Relaxed structures: Ti2N

One point defect at a time was put into Ti2N: N vacancy; Ti vacancy. The perfect cell has 24 atoms. Its lattice was held, and the atoms relaxed.

A neutral N vacancy in Ti2N (P42/mnm), 24-atom cell, relaxed in r2SCAN (VASP):
{"group": "Immm", "cell": {"a": 6.99, "b": 6.99, "c": 12.112}, "sites": [["N", "2b", 0, 0.5, 0.5], ["N", "4i", 0, 0, 0.1257], ["N", "4i", 0, 0, 0.3774], ["N", "4j", 0, 0.5, 0.2531], ["Ti", "4e", 0.2002, 0, 0], ["Ti", "4f", 0.2085, 0, 0.5], ["Ti", "8l", 0, 0.2934, 0.13], ["Ti", "8l", 0, 0.2972, 0.3753], ["Ti", "8m", 0.2041, 0, 0.2521]]}

A neutral Ti vacancy in Ti2N (P42/mnm), 24-atom cell, relaxed in r2SCAN (VASP):
{"group": "Imm2", "cell": {"a": 6.99, "b": 12.112, "c": 6.99}, "sites": [["N", "2a", 0, 0, 0.5081], ["N", "2b", 0, 0.5, 0.5016], ["N", "4d", 0, 0.1243, 0.0022], ["N", "4d", 0, 0.2527, 0.4921], ["N", "4d", 0, 0.3716, 0.9987], ["Ti", "2a", 0, 0, 0.2077], ["Ti", "2a", 0, 0, 0.8015], ["Ti", "2b", 0, 0.5, 0.8131], ["Ti", "4d", 0, 0.2442, 0.7912], ["Ti", "4d", 0, 0.2466, 0.1969], ["Ti", "8e", 0.2008, 0.3795, 0.4991], ["Ti", "8e", 0.2058, 0.1264, 0.5016]]}
